Relaxed structures: HfPdCu

Films of HfPdCu with (110) faces were cut to different thicknesses. Each has the bulk's composition, and bare surfaces. The in-plane lattice was held at the bulk's, and all atoms relaxed.

The (110) surface of HfPdCu (P4/mmm), 4.7 Å film, relaxed in r2SCAN:
12
Lattice="8.4195 0 0 0 4.7554 0 0 0 15.3629" pbc="T T F"
Hf 4.21 0 6.474
Cu 1.313 0 6.551
Cu 7.106 0 6.551
Hf 0 2.378 6.553
Pd 2.771 2.378 6.664
Pd 5.648 2.378 6.664
Pd 2.771 0 8.699
Pd 5.648 0 8.699
Hf 0 0 8.81
Cu 1.313 2.378 8.812
Cu 7.106 2.378 8.812
Hf 4.21 2.378 8.889

The (110) surface of HfPdCu (P4/mmm), 4.7 Å film, relaxed in PBEsol:
12
Lattice="8.373 0 0 0 4.7257 0 0 0 15.3629" pbc="T T F"
Cu 1.307 0 6.54
Hf 4.186 0 6.467
Cu 7.066 0 6.54
Hf 0 2.363 6.563
Pd 2.756 2.363 6.681
Pd 5.617 2.363 6.681
Pd 2.756 0 8.681
Pd 5.617 0 8.681
Hf 0 0 8.8
Cu 1.307 2.363 8.823
Cu 7.066 2.363 8.823
Hf 4.186 2.363 8.896

The (110) surface of HfPdCu (P4/mmm), 7.1 Å film, relaxed in r2SCAN:
18
Lattice="8.4195 0 0 0 4.7554 0 0 0 17.7257" pbc="T T F"
Hf 4.21 0 6.48
Hf 0 2.378 6.502
Cu 1.346 0 6.568
Cu 7.073 0 6.568
Pd 2.728 2.378 6.642
Pd 5.691 2.378 6.642
Hf 0 0 8.863
Pd 2.788 0 8.863
Pd 5.632 0 8.863
Cu 1.318 2.378 8.863
Hf 4.21 2.378 8.863
Cu 7.101 2.378 8.863
Pd 2.728 2.378 11.084
Pd 5.691 2.378 11.084
Cu 1.346 0 11.158
Hf 4.21 0 11.246
Cu 7.073 0 11.158
Hf 0 2.378 11.223

The (110) surface of HfPdCu (P4/mmm), 7.1 Å film, relaxed in PBEsol:
18
Lattice="8.373 0 0 0 4.7257 0 0 0 17.7257" pbc="T T F"
Hf 4.186 0 6.491
Hf 0 2.363 6.513
Cu 1.343 0 6.578
Cu 7.03 0 6.578
Pd 2.715 2.363 6.652
Pd 5.658 2.363 6.652
Hf 0 0 8.863
Pd 2.772 0 8.863
Pd 5.601 0 8.863
Cu 1.314 2.363 8.863
Hf 4.186 2.363 8.863
Cu 7.059 2.363 8.863
Cu 1.343 0 11.148
Cu 7.03 0 11.148
Pd 2.715 2.363 11.073
Pd 5.658 2.363 11.073
Hf 4.186 0 11.235
Hf 0 2.363 11.212

The (110) surface of HfPdCu (P4/mmm), 9.5 Å film, relaxed in r2SCAN:
24
Lattice="8.4195 0 0 0 4.7554 0 0 0 20.0886" pbc="T T F"
Hf 4.21 0 6.447
Cu 1.34 0 6.517
Cu 7.079 0 6.517
Hf 0 2.378 6.506
Pd 2.732 2.378 6.668
Pd 5.688 2.378 6.668
Hf 0 0 8.8
Pd 2.762 0 8.797
Pd 5.657 0 8.797
Cu 1.336 2.378 8.9
Hf 4.21 2.378 8.888
Cu 7.083 2.378 8.9
Cu 1.336 0 11.189
Hf 4.21 0 11.201
Cu 7.083 0 11.189
Hf 0 2.378 11.288
Pd 2.762 2.378 11.292
Pd 5.657 2.378 11.292
Pd 2.732 0 13.421
Pd 5.688 0 13.421
Hf 0 0 13.582
Cu 1.34 2.378 13.572
Hf 4.21 2.378 13.641
Cu 7.079 2.378 13.572

The (110) surface of HfPdCu (P4/mmm), 9.5 Å film, relaxed in PBEsol:
24
Lattice="8.373 0 0 0 4.7257 0 0 0 20.0886" pbc="T T F"
Cu 1.335 0 6.522
Hf 4.186 0 6.459
Cu 7.038 0 6.522
Hf 0 2.363 6.533
Pd 2.718 2.363 6.694
Pd 5.655 2.363 6.694
Hf 0 0 8.8
Pd 2.747 0 8.79
Pd 5.626 0 8.79
Cu 1.334 2.363 8.922
Hf 4.186 2.363 8.902
Cu 7.039 2.363 8.922
Cu 1.334 0 11.167
Hf 4.186 0 11.187
Cu 7.039 0 11.167
Hf 0 2.363 11.289
Pd 2.747 2.363 11.298
Pd 5.626 2.363 11.298
Pd 2.718 0 13.395
Pd 5.655 0 13.395
Hf 0 0 13.555
Cu 1.335 2.363 13.566
Hf 4.186 2.363 13.629
Cu 7.038 2.363 13.566
